Co3CuAl2 (P4mm)

The starting structure is that of Al (Fm-3m), with 1/2 of the Al replaced by Co and 1/6 of the Al replaced by Cu in one ordered arrangement.

How was it computed?
Structure relaxed by PBEsol in our DFT code. Relaxed separately: the hybrid HSE06 (our DFT code) and the machine-learned potential MACE-MPA-0.

Computing times, on virtual CPUs of a shared AMD EPYC server
Method | k-points | One run
PBEsol (our DFT code) | 12×12×4 | 66 s on 1 CPU
r2SCAN (our DFT code) | 12×12×4 | 58 s on 1 CPU
OFR2 (VASP) | 12×12×4 | not given
HSE06 (our DFT code) | 10×10×3 | 61 s on 6 CPUs
MACE-MPA-0 | n/a | under 1 s on 1 CPU
PBEsol+DMFT (w2dynamics) | 20×20×6 | not given
One run is the wall time to compute the 6-atom cell from scratch, at fixed geometry with those k-points, plus any analysis of its bands, orbitals and charges, which differs between methods. DMFT's k-points and times are for primitive cells, which can have fewer atoms, and one run covers its bands and all the iterations of its loop.

HSE06 tends to make a metal's bands too wide and its moments too large, so a GGA is often nearer to measurement. The density of states is a broadened average over interpolated bands, and can be 20% or more from the value at the Fermi level itself. Bulk Co3CuAl2 was computed with parallel spins. At its relaxed geometry under PBEsol, one antiparallel start ends within 15 meV per magnetic atom, so the true order is left open.

Where are the atoms?
The crystal is tetragonal (P4mm). Its primitive cell in JSON:
{"lattice_angstrom": [[-2.7911, 0.0, 0.0], [0.0, -2.7911, 0.0], [0.0, 0.0, 8.7522]], "species": ["Al", "Al", "Co", "Co", "Co", "Cu"], "fractional": [[0.0, 0.0, 0.0039], [0.5, 0.5, 0.5037], [0.5, 0.5, 0.1731], [0.0, 0.0, 0.3306], [0.0, 0.0, 0.6595], [0.5, 0.5, 0.829]]}

What is known of its stability?
At 0 K, PBEsol finds no imaginary vibration at the zone centre.

What does the calculation predict?
Property | PBEsol | HSE06 | MACE-MPA-0
Formation energy (eV/atom) | −0.242 | n/a | −0.244
Spin moment per atom (μB) | 0.41 | 0.87 | n/a
Volume per atom (Å³) | 11.36 | n/a | 11.71
Bulk modulus (GPa) | 184 | n/a | 155
Density of states at E_F (states/eV per atom) | 0.69 | 0.29 | n/a
Shear modulus (GPa) | 88 | n/a | 70

It has no band gap in PBEsol, and the states at the Fermi level are mainly Co d. It has none in HSE06 either. The force field EAM has no result, as it relaxes the parent to another structure. Dynamical mean-field theory (PBEsol+DMFT in w2dynamics; U = 7.3 eV and J = 0.88 eV on Co d) describes the paramagnet at 600 K. Such results depend on U and J. The paramagnet is a Fermi liquid. It has a mass enhancement of 2.0 and no large unscreened d moment.